Crystal record: Cs2HgTeS (Pmc21)

This crystal was modelled from Cs2HgSe2 (Pbam) by replacing Se by S, then replacing 50% of the S by Te in an ordered pattern.

How was it computed?
GPAW relaxed the cell in PBEsol, with GPAW's PBE PAW data sets, plane waves to 500 eV, Gaussian smearing of 0.02 eV. That geometry also served for the hybrid HSE06 (VASP).

Computing times, on virtual CPUs of a shared server
Method | k-points | One run
PBEsol (GPAW) | 3×3×6 | 2.6 min on 2 CPUs
r2SCAN (GPAW) | 3×3×6 | 11 min on 8 CPUs
HSE06 (VASP) | 2×2×3 | not given
One run is the wall time to compute the 10-atom cell from scratch, at fixed geometry with those k-points, plus any analysis of its bands, orbitals and charges, which differs between methods.

Spin-orbit coupling is left out of the properties listed below, though the crystal holds Hg and Te. The formation energy's elemental references include the S8 molecule.

Where are the atoms?
The crystal is orthorhombic (Pmc21). Its primitive cell in JSON:
{"lattice_angstrom": [[8.2891, 0.0013, 0.0], [0.0, 0.0, 10.4252], [0.0008, -4.7673, 0.0]], "species": ["Te", "Te", "S", "S", "Cs", "Cs", "Cs", "Cs", "Hg", "Hg"], "fractional": [[0.2243, 0.6009, 0.0], [0.2757, 0.1009, 0.0], [0.7634, 0.4028, 0.0], [0.7366, 0.9028, 0.0], [0.4189, 0.8384, 0.5], [0.6324, 0.167, 0.5], [0.8676, 0.667, 0.5], [0.0811, 0.3384, 0.5], [0.5055, 0.4909, 0.0], [0.9945, 0.9909, 0.0]]}

What does the calculation predict?
Band gap (eV): PBEsol gives 1.71, HSE06 gives 2.59
Formation energy (eV/atom): PBEsol gives −0.817
Volume per atom (Å³): PBEsol gives 41.20

In PBEsol the gap is indirect; the valence edge is mainly Te p.

What is known of its stability?
At 0 K, the machine-learned potential PET-MAD-S 1.6 finds no imaginary vibration in a supercell of 40 atoms. Its PBEsol energy of mixing from Cs2HgS2 and Cs2HgTe2 in the Pbam structure is +12 meV/atom.